Monoclinic In2Zr2Se3S3 from first principles

In2Zr2Se3S3 was built from ScZrSe3 (P-6c2) by replacing 50% of the Se by S in an ordered pattern, then replacing Sc by In.

We optimised the atoms and lattice with plane-wave r2SCAN in our DFT code, keeping the symmetry. For comparison we relaxed it with the hybrid HSE06 (our DFT code), PBEsol (our DFT code) and the machine-learned potential MACE-MPA-0.

Computing times, on virtual CPUs of a shared AMD EPYC server
Method | k-points | One run
r2SCAN (our DFT code) | 6×6×5 | 2.6 min on 1 CPU
PBEsol (our DFT code) | 6×6×5 | 78 s on 1 CPU
r2SCAN+SOC (our DFT code) | 6×6×5 | 2.8 min on 4 CPUs
HSE06 (our DFT code) | 6×6×5 | 1.9 min on 8 CPUs
MACE-MPA-0 | n/a | under 1 s on 1 CPU
One run is the wall time to compute the 10-atom cell from scratch, at fixed geometry with those k-points, plus any analysis of its bands, orbitals and charges, which differs between methods.

The formation energy's elemental references include the S8 molecule. HSE06 tends to make a metal's bands too wide and its moments too large, so a GGA is often nearer to measurement. The density of states is a broadened average over interpolated bands, and can be 20% or more from the value at the Fermi level itself.

Property | r2SCAN | HSE06 | PBEsol | MACE-MPA-0
Formation energy (eV/atom) | −1.073 | −0.990 | −0.905 | −0.908
Volume per atom (Å³) | 24.66 | 24.59 | 23.10 | 24.36
Bulk modulus (GPa) | 26 | n/a | 27 | 28
Density of states at E_F (states/eV per atom) | 0.51 | 0.39 | 0.52 | n/a
Shear modulus (GPa) | 18 | n/a | 20 | 14
Debye temperature from elasticity (K) | 217 | n/a | 221 | 190
Highest phonon at Γ (cm⁻¹) | n/a | n/a | 279 | 257

It has no band gap in r2SCAN, and the states at the Fermi level are mainly Zr d and In s. It has none in HSE06 either. BEEF-vdW in the program VASP disagrees on the volume per atom, giving 27.28 Å³.

At 0 K, PBEsol finds no imaginary vibration at the zone centre.

The crystal is monoclinic (Pm). Its primitive cell in POSCAR format:
In2Zr2Se3S3
1.0
6.6696 -0.0312 0
-3.3621 5.7756 0
0 0 6.4198
In S Se Zr
2 3 3 2
Direct
0.0004 0.0034 0.9997
0.0004 0.0034 0.5003
0.3169 0.9709 0.25
0.0316 0.6872 0.75
0.6546 0.9709 0.75
0.659 0.6574 0.25
0.9938 0.3405 0.25
0.3442 0.3414 0.75
0.3329 0.6791 0.998
0.3329 0.6791 0.502